Relaxed structures: AlSb

The outermost plane of Sb on both faces of a (100) film of AlSb was replaced by P, As or Bi. The film has 10 atoms in its cell. They relaxed, at the in-plane lattice that an earlier step gave it.

A (100) film of AlSb, about 14 Å thick, relaxed in PBE (GPAW):
10
Lattice="3.139 0 0 0 5.4659 0 0 0 23.9389" pbc="T T F"
Sb 1.51 2.733 6.348
Al 1.315 0 6.994
Al 2.089 2.733 9.118
Sb 2.92 0 9.416
Al 0.985 0 11.969
Sb 1.398 2.733 11.969
Sb 2.92 0 14.522
Al 2.089 2.733 14.821
Al 1.315 0 16.945
Sb 1.51 2.733 17.591

A (100) film of AlSb, about 14 Å thick, with P for the outermost Sb, relaxed in PBE (GPAW):
10
Lattice="3.139 0 0 0 5.4659 0 0 0 24.0718" pbc="T T F"
P 1.173 2.733 7.135
Al 1.178 0 7.157
Al 2.737 2.733 9.076
Sb 2.752 0 9.626
Al 1.181 0 12.036
Sb 1.192 2.733 12.036
Sb 2.752 0 14.446
Al 2.737 2.733 14.996
Al 1.178 0 16.915
P 1.173 2.733 16.936

A (100) film of AlSb, about 14 Å thick, with As for the outermost Sb, relaxed in PBE (GPAW):
10
Lattice="3.139 0 0 0 5.4659 0 0 0 24.0718" pbc="T T F"
As 1.175 2.733 6.942
Al 1.177 0 7.152
Al 2.743 2.733 9.065
Sb 2.748 0 9.627
Al 1.18 0 12.036
Sb 1.183 2.733 12.036
Sb 2.748 0 14.445
Al 2.743 2.733 15.007
Al 1.177 0 16.919
As 1.175 2.733 17.13

A (100) film of AlSb, about 14 Å thick, with Bi for the outermost Sb, relaxed in PBE (GPAW):
10
Lattice="3.139 0 0 0 5.4659 0 0 0 24.0718" pbc="T T F"
Bi 1.577 2.733 6.058
Al 1.364 0 6.964
Al 1.951 2.733 9.082
Sb 2.988 0 9.354
Al 0.761 0 12.036
Sb 1.529 2.733 12.036
Sb 2.988 0 14.718
Al 1.951 2.733 14.99
Al 1.364 0 17.107
Bi 1.577 2.733 18.014
